Relaxed structures: Na3SbSe4

One point defect at a time was put into Na3SbSe4: Na vacancy; Sb-on-Na antisite; Se vacancy. The perfect cell has 32 atoms. Its lattice was held, and the atoms relaxed.

A neutral Na vacancy in Na3SbSe4 (I-43m), 32-atom cell, relaxed in PBEsol:
{"group": "I-4m2", "cell": {"a": 10.474, "c": 14.813}, "sites": [["Na", "2b", 0, 0, 0.5], ["Na", "2c", 0, 0.5, 0.25], ["Na", "2d", 0, 0.5, 0.75], ["Na", "8g", 0.2199, 0.2199, 0], ["Na", "8h", 0.2487, 0.2513, 0.25], ["Sb", "4e", 0, 0, 0.242], ["Sb", "4f", 0, 0.5, 0.0077], ["Se", "8i", 0, 0.1908, 0.3437], ["Se", "8i", 0, 0.2047, 0.8461], ["Se", "8i", 0, 0.305, 0.5894], ["Se", "8i", 0, 0.3074, 0.1081]]}

A neutral Sb-on-Na antisite in Na3SbSe4 (I-43m), 32-atom cell, relaxed in PBEsol:
32
Lattice="7.4065 0 7.4065 7.4065 -7.4065 0 7.4065 7.4065 0" pbc="T T T"
Sb 7.453 0.057 0.04
Na 10.863 -3.589 0.055
Sb 7.044 -4.042 0.312
Na 7.045 3.694 0.252
Se 9.021 -1.321 1.382
Se 13.391 1.149 1.547
Se 5.861 1.334 1.548
Se 8.937 5.869 1.472
Se 5.326 -2.557 2.082
Se 9.253 -4.931 2.179
Se 12.567 -2.334 2.223
Se 9.618 2.171 2.323
Na 3.67 0.052 3.24
Na 11.209 -0.09 3.474
Sb 11.072 -3.79 3.742
Na 7.609 -0.014 3.712
Sb 11.158 3.593 3.668
Na 15.001 0.076 3.757
Na 14.788 -3.626 3.86
Na 14.846 3.801 4.099
Se 17.257 -2.129 4.997
Se 9.726 -2.011 5.05
Se 12.513 2.143 5.185
Se 12.746 -4.785 5.769
Se 13.331 5.934 5.869
Se 13.551 -1.51 5.998
Se 16.176 1.674 6.02
Se 8.804 1.533 6.054
Na 11.157 -0.034 7.063
Na 18.566 0.205 7.146
Na 18.036 3.825 7.385
Sb 14.886 7.218 7.351

A neutral Se vacancy in Na3SbSe4 (I-43m), 32-atom cell, relaxed in PBEsol:
{"group": "R3m", "cell": {"a": 10.474, "c": 25.657}, "sites": [["Na", "9b", 0.0049, 0.5025, 0.006], ["Na", "9b", 0.0095, 0.5048, 0.7478], ["Na", "9b", 0.0258, 0.5129, 0.2552], ["Na", "9b", 0.1716, 0.3431, 0.8294], ["Sb", "3a", 0, 0, 0.2468], ["Sb", "3a", 0, 0, 0.4962], ["Sb", "3a", 0, 0, 0.7542], ["Sb", "3a", 0, 0, 0.9863], ["Se", "3a", 0, 0, 0.1491], ["Se", "3a", 0, 0, 0.3988], ["Se", "3a", 0, 0, 0.6562], ["Se", "9b", 0.2034, 0.4069, 0.9477], ["Se", "9b", 0.2042, 0.4085, 0.197], ["Se", "9b", 0.205, 0.4099, 0.4563], ["Se", "9b", 0.206, 0.4121, 0.6971]]}
